Relaxed structures: ZrPdAs

In ZrPdAs, one Pd atom in 12 was replaced by Zn, Ag or Au. All runs used one cell of 36 atoms, in which the atoms and the lattice relaxed.

ZrPdAs (P63/mmc), relaxed in BEEF-vdW (VASP):
{"group": "P6_3/mmc", "cell": {"a": 4.275, "c": 13.753}, "sites": [["As", "4f", "1/3", "2/3", 0.1123], ["Pd", "4f", "1/3", "2/3", 0.6448], ["Zr", "2a", 0, 0, 0], ["Zr", "2b", 0, 0, 0.25]]}

ZrPdAs (P63/mmc), relaxed in r2SCAN+rVV10 (our DFT code):
{"group": "P6_3/mmc", "cell": {"a": 4.173, "c": 14.105}, "sites": [["As", "4f", "1/3", "2/3", 0.6102], ["Pd", "4f", "1/3", "2/3", 0.1494], ["Zr", "2a", 0, 0, 0], ["Zr", "2b", 0, 0, 0.25]]}

ZrPdAs (P63/mmc), relaxed in HSE06 (our DFT code):
{"group": "P6_3/mmc", "cell": {"a": 4.16, "c": 14.177}, "sites": [["As", "4f", "1/3", "2/3", 0.61], ["Pd", "4f", "1/3", "2/3", 0.149], ["Zr", "2a", 0, 0, 0], ["Zr", "2b", 0, 0, 0.25]]}

Zn substituting for Pd in ZrPdAs (P63/mmc), 1 in 12, relaxed in r2SCAN (our DFT code):
{"group": "P31m", "cell": {"a": 7.275, "c": 13.987}, "sites": [["As", "1a", 0, 0, 0.1145], ["As", "1a", 0, 0, 0.387], ["As", "2b", "1/3", "2/3", 0.1084], ["As", "2b", "1/3", "2/3", 0.39], ["As", "3c", 0, 0.6667, 0.6108], ["As", "3c", 0, 0.674, 0.8861], ["Pd", "1a", 0, 0, 0.6529], ["Pd", "2b", "1/3", "2/3", 0.6497], ["Pd", "2b", "1/3", "2/3", 0.8569], ["Pd", "3c", 0, 0.6615, 0.1473], ["Pd", "3c", 0, 0.6633, 0.3511], ["Zn", "1a", 0, 0, 0.8461], ["Zr", "3c", 0, 0.328, 0.0018], ["Zr", "3c", 0, 0.3285, 0.2508], ["Zr", "3c", 0, 0.3316, 0.4995], ["Zr", "3c", 0, 0.3346, 0.7492]]}

Zn substituting for Pd in ZrPdAs (P63/mmc), 1 in 12, relaxed in PBEsol (our DFT code):
{"group": "P31m", "cell": {"a": 7.27, "c": 13.56}, "sites": [["As", "1a", 0, 0, 0.1159], ["As", "1a", 0, 0, 0.3849], ["As", "2b", "1/3", "2/3", 0.1108], ["As", "2b", "1/3", "2/3", 0.387], ["As", "3c", 0, 0.6664, 0.6122], ["As", "3c", 0, 0.6714, 0.885], ["Pd", "1a", 0, 0, 0.6482], ["Pd", "2b", "1/3", "2/3", 0.6463], ["Pd", "2b", "1/3", "2/3", 0.8594], ["Pd", "3c", 0, 0.663, 0.1451], ["Pd", "3c", 0, 0.6648, 0.3549], ["Zn", "1a", 0, 0, 0.8489], ["Zr", "3c", 0, 0.3276, 0.0013], ["Zr", "3c", 0, 0.3305, 0.2505], ["Zr", "3c", 0, 0.3321, 0.4996], ["Zr", "3c", 0, 0.3337, 0.7498]]}

Zn substituting for Pd in ZrPdAs (P63/mmc), 1 in 12, relaxed in BEEF-vdW (VASP):
{"group": "P31m", "cell": {"a": 7.419, "c": 13.656}, "sites": [["As", "1a", 0, 0, 0.116], ["As", "1a", 0, 0, 0.3852], ["As", "2b", "1/3", "2/3", 0.11], ["As", "2b", "1/3", "2/3", 0.3867], ["As", "3c", 0, 0.6665, 0.6109], ["As", "3c", 0, 0.6721, 0.8857], ["Pd", "1a", 0, 0, 0.6489], ["Pd", "2b", "1/3", "2/3", 0.6458], ["Pd", "2b", "1/3", "2/3", 0.8606], ["Pd", "3c", 0, 0.6626, 0.1443], ["Pd", "3c", 0, 0.665, 0.3562], ["Zn", "1a", 0, 0, 0.8482], ["Zr", "3c", 0, 0.3262, 0.0016], ["Zr", "3c", 0, 0.3306, 0.2507], ["Zr", "3c", 0, 0.3317, 0.4994], ["Zr", "3c", 0, 0.3348, 0.7497]]}

Ag substituting for Pd in ZrPdAs (P63/mmc), 1 in 12, relaxed in r2SCAN (our DFT code):
{"group": "P31m", "cell": {"a": 7.271, "c": 14.131}, "sites": [["Ag", "1a", 0, 0, 0.8516], ["As", "1a", 0, 0, 0.1134], ["As", "1a", 0, 0, 0.3864], ["As", "2b", "1/3", "2/3", 0.11], ["As", "2b", "1/3", "2/3", 0.3916], ["As", "3c", 0, 0.6611, 0.8912], ["As", "3c", 0, 0.6675, 0.6101], ["Pd", "1a", 0, 0, 0.6523], ["Pd", "2b", "1/3", "2/3", 0.6477], ["Pd", "2b", "1/3", "2/3", 0.8504], ["Pd", "3c", 0, 0.6621, 0.3504], ["Pd", "3c", 0, 0.6625, 0.1491], ["Zr", "3c", 0, 0.3275, 0.2507], ["Zr", "3c", 0, 0.3312, 0.4989], ["Zr", "3c", 0, 0.3348, 0.0025], ["Zr", "3c", 0, 0.3372, 0.7462]]}

Ag substituting for Pd in ZrPdAs (P63/mmc), 1 in 12, relaxed in PBEsol (our DFT code):
{"group": "P31m", "cell": {"a": 7.29, "c": 13.557}, "sites": [["Ag", "1a", 0, 0, 0.8564], ["As", "1a", 0, 0, 0.1145], ["As", "1a", 0, 0, 0.3852], ["As", "2b", "1/3", "2/3", 0.1144], ["As", "2b", "1/3", "2/3", 0.3871], ["As", "3c", 0, 0.661, 0.8876], ["As", "3c", 0, 0.667, 0.6132], ["Pd", "1a", 0, 0, 0.6456], ["Pd", "2b", "1/3", "2/3", 0.6433], ["Pd", "2b", "1/3", "2/3", 0.8555], ["Pd", "3c", 0, 0.6655, 0.3551], ["Pd", "3c", 0, 0.6657, 0.1446], ["Zr", "3c", 0, 0.332, 0.2504], ["Zr", "3c", 0, 0.3323, 0.4992], ["Zr", "3c", 0, 0.3348, 0.0017], ["Zr", "3c", 0, 0.3358, 0.7475]]}

Ag substituting for Pd in ZrPdAs (P63/mmc), 1 in 12, relaxed in BEEF-vdW (VASP):
{"group": "P31m", "cell": {"a": 7.441, "c": 13.649}, "sites": [["Ag", "1a", 0, 0, 0.857], ["As", "1a", 0, 0, 0.1133], ["As", "1a", 0, 0, 0.3865], ["As", "2b", "1/3", "2/3", 0.1149], ["As", "2b", "1/3", "2/3", 0.3867], ["As", "3c", 0, 0.6608, 0.8889], ["As", "3c", 0, 0.6673, 0.6122], ["Pd", "1a", 0, 0, 0.6456], ["Pd", "2b", "1/3", "2/3", 0.6428], ["Pd", "2b", "1/3", "2/3", 0.8553], ["Pd", "3c", 0, 0.6667, 0.3563], ["Pd", "3c", 0, 0.6671, 0.1436], ["Zr", "3c", 0, 0.3329, 0.4989], ["Zr", "3c", 0, 0.3338, 0.2504], ["Zr", "3c", 0, 0.336, 0.002], ["Zr", "3c", 0, 0.3366, 0.7471]]}

Au substituting for Pd in ZrPdAs (P63/mmc), 1 in 12, relaxed in r2SCAN (our DFT code):
{"group": "P31m", "cell": {"a": 7.273, "c": 14.143}, "sites": [["As", "1a", 0, 0, 0.1144], ["As", "1a", 0, 0, 0.3866], ["As", "2b", "1/3", "2/3", 0.1105], ["As", "2b", "1/3", "2/3", 0.3915], ["As", "3c", 0, 0.6595, 0.8932], ["As", "3c", 0, 0.6663, 0.6098], ["Au", "1a", 0, 0, 0.8443], ["Pd", "1a", 0, 0, 0.6462], ["Pd", "2b", "1/3", "2/3", 0.6481], ["Pd", "2b", "1/3", "2/3", 0.8503], ["Pd", "3c", 0, 0.6624, 0.3506], ["Pd", "3c", 0, 0.6625, 0.1495], ["Zr", "3c", 0, 0.3278, 0.2507], ["Zr", "3c", 0, 0.3316, 0.003], ["Zr", "3c", 0, 0.3322, 0.4989], ["Zr", "3c", 0, 0.3377, 0.7469]]}

Au substituting for Pd in ZrPdAs (P63/mmc), 1 in 12, relaxed in PBEsol (our DFT code):
{"group": "P31m", "cell": {"a": 7.291, "c": 13.58}, "sites": [["As", "1a", 0, 0, 0.1164], ["As", "1a", 0, 0, 0.385], ["As", "2b", "1/3", "2/3", 0.1137], ["As", "2b", "1/3", "2/3", 0.3879], ["As", "3c", 0, 0.6583, 0.89], ["As", "3c", 0, 0.6663, 0.6129], ["Au", "1a", 0, 0, 0.85], ["Pd", "1a", 0, 0, 0.6436], ["Pd", "2b", "1/3", "2/3", 0.6429], ["Pd", "2b", "1/3", "2/3", 0.8553], ["Pd", "3c", 0, 0.6647, 0.1449], ["Pd", "3c", 0, 0.6648, 0.3548], ["Zr", "3c", 0, 0.3303, 0.002], ["Zr", "3c", 0, 0.3309, 0.2505], ["Zr", "3c", 0, 0.3317, 0.4991], ["Zr", "3c", 0, 0.3369, 0.7475]]}

Au substituting for Pd in ZrPdAs (P63/mmc), 1 in 12, relaxed in BEEF-vdW (VASP):
{"group": "P31m", "cell": {"a": 7.441, "c": 13.67}, "sites": [["As", "1a", 0, 0, 0.1161], ["As", "1a", 0, 0, 0.3855], ["As", "2b", "1/3", "2/3", 0.1143], ["As", "2b", "1/3", "2/3", 0.3878], ["As", "3c", 0, 0.6582, 0.8914], ["As", "3c", 0, 0.6662, 0.6125], ["Au", "1a", 0, 0, 0.8491], ["Pd", "1a", 0, 0, 0.6417], ["Pd", "2b", "1/3", "2/3", 0.6422], ["Pd", "2b", "1/3", "2/3", 0.8559], ["Pd", "3c", 0, 0.6651, 0.1437], ["Pd", "3c", 0, 0.6653, 0.3559], ["Zr", "3c", 0, 0.3303, 0.0023], ["Zr", "3c", 0, 0.3316, 0.2505], ["Zr", "3c", 0, 0.3325, 0.4989], ["Zr", "3c", 0, 0.3372, 0.7472]]}

Au substituting for Pd in ZrPdAs (P63/mmc), 1 in 12, relaxed in r2SCAN+rVV10 (our DFT code):
{"group": "P31m", "cell": {"a": 7.266, "c": 13.998}, "sites": [["As", "1a", 0, 0, 0.1148], ["As", "1a", 0, 0, 0.3863], ["As", "2b", "1/3", "2/3", 0.111], ["As", "2b", "1/3", "2/3", 0.391], ["As", "3c", 0, 0.6594, 0.8923], ["As", "3c", 0, 0.6664, 0.6106], ["Au", "1a", 0, 0, 0.8457], ["Pd", "1a", 0, 0, 0.6458], ["Pd", "2b", "1/3", "2/3", 0.647], ["Pd", "2b", "1/3", "2/3", 0.8513], ["Pd", "3c", 0, 0.6626, 0.3514], ["Pd", "3c", 0, 0.6627, 0.1486], ["Zr", "3c", 0, 0.3282, 0.2507], ["Zr", "3c", 0, 0.3312, 0.0026], ["Zr", "3c", 0, 0.332, 0.499], ["Zr", "3c", 0, 0.3375, 0.7471]]}
